Crystal record: ScIn2Al2As5 (R3m)

ScIn2Al2As5 was built from ScIn2Ga2N5 (R3m; itself made from InN by substitution) by replacing Ga by Al, then rearranging the Sc and In atoms into a pattern of space group R3m, then replacing N by As.

Method
Structure relaxed by r2SCAN in the program VASP. Also run on that structure: the hybrid HSE06 (VASP). Relaxed separately: PBEsol (VASP).

Computing times, on virtual CPUs of a shared AMD EPYC server
Method | k-points | One run
r2SCAN (VASP) | 6×6×6 | 5.9 min on 16 CPUs
PBEsol (VASP) | 6×6×6 | 3.8 min on 12 CPUs
HSE06 (VASP) | 4×4×4 | 2.9 h on 16 CPUs
One run is the wall time to compute the 20-atom cell from scratch, at fixed geometry with those k-points, plus any analysis of its bands, orbitals and charges, which differs between methods.

Properties
Method | Band gap (eV) | Formation energy (eV/atom) | Volume per atom (Å³) | Harmonic-mean hole mass (m_e)
r2SCAN | 0.73 | −0.597 | 26.14 | 0.24
HSE06 | 1.13 | n/a | n/a | n/a
PBEsol | 0.42 | −0.384 | 25.93 | 0.17

In r2SCAN the valence edge is mainly As p.

Stability
At 0 K, the machine-learned potential PET-OMAD-S finds no imaginary vibration in a supercell of 80 atoms.

Structure
data_ScIn2Al2As5
_symmetry_space_group_name_H-M 'R3m'
_symmetry_Int_Tables_number 160
_cell_length_a 4.184
_cell_length_b 4.184
_cell_length_c 103.446
_cell_angle_alpha 90
_cell_angle_beta 90
_cell_angle_gamma 120
loop_
_atom_site_label
_atom_site_fract_x
_atom_site_fract_y
_atom_site_fract_z
As1 0 0 0.4752
As2 0 0 0.9746
As3 0 0 0.7776
As4 0 0 0.2771
As5 0 0 0.0763
As6 0 0 0.5758
As7 0 0 0.3745
As8 0 0 0.8744
As9 0 0 0.6725
As10 0 0 0.1728
In1 0 0 0.1017
In2 0 0 0.6012
Al1 0 0 0.9985
Al2 0 0 0.499
Al3 0 0 0.8013
Al4 0 0 0.3008
Sc1 0 0 0.4001
In3 0 0 0.8999
Sc2 0 0 0.6983
In4 0 0 0.1984

Sc has 4 As at 2.61 to 2.67 Å; Al has 4 As at 2.45 to 2.53 Å; In has 4 As at 2.60 to 2.65 Å.